Sn2Te2SeS (Pm)

This crystal was derived from Pd2Te2SeS (Pm; itself made from PdTeSe by substitution) by replacing Pd by Sn.

How was it computed?
The geometry is from PBE (VASP, 450 eV cutoff) under symmetry constraints. Values from the machine-learned potential PET-MAD-S 1.6 and r2SCAN (VASP) follow a separate relaxation.

Computing times, on virtual CPUs of a shared server
Method | k-points | One run
PBE (VASP) | 8×10×6 | 2.1 min on 2 CPUs
r2SCAN (VASP) | 8×10×6 | 4.6 min on 2 CPUs
PET-MAD-S 1.6 | n/a | under 1 s on 1 CPU
One run is the wall time to compute the 6-atom cell from scratch, at fixed geometry with those k-points, plus any analysis of its bands, orbitals and charges, which differs between methods.

The cell's proportions changed by 39% as it relaxed. The density of states is a broadened average over interpolated bands, and can be 20% or more from the value at the Fermi level itself. The formation energy's elemental references include the S8 molecule.

Where are the atoms?
data_Sn2Te2SeS
_symmetry_space_group_name_H-M 'Pm'
_symmetry_Int_Tables_number 6
_cell_length_a 6.849
_cell_length_b 3.942
_cell_length_c 6.941
_cell_angle_alpha 90
_cell_angle_beta 90.11
_cell_angle_gamma 90
loop_
_atom_site_label
_atom_site_fract_x
_atom_site_fract_y
_atom_site_fract_z
S1 0.8347 0.5 0.2218
Se1 0.3339 0 0.246
Sn1 0.164 0.5 0.0167
Sn2 0.6698 0 0.0179
Te1 0.998 0 0.7479
Te2 0.4997 0.5 0.7497

What does the calculation predict?
Property | Method and value
Formation energy (eV/atom) | PBE gives −0.165, PET-MAD-S 1.6 gives −0.241, r2SCAN gives −0.244
Volume per atom (Å³) | PBE gives 31.23, PET-MAD-S 1.6 gives 29.60, r2SCAN gives 29.95
Bulk modulus (GPa) | PET-MAD-S 1.6 gives 22
Density of states at E_F (states/eV per atom) | PBE gives 0.36, r2SCAN gives 0.19

It has no band gap in PBE.

What is known of its stability?
At 0 K, PET-MAD-S 1.6 finds no imaginary vibration in a supercell of 48 atoms.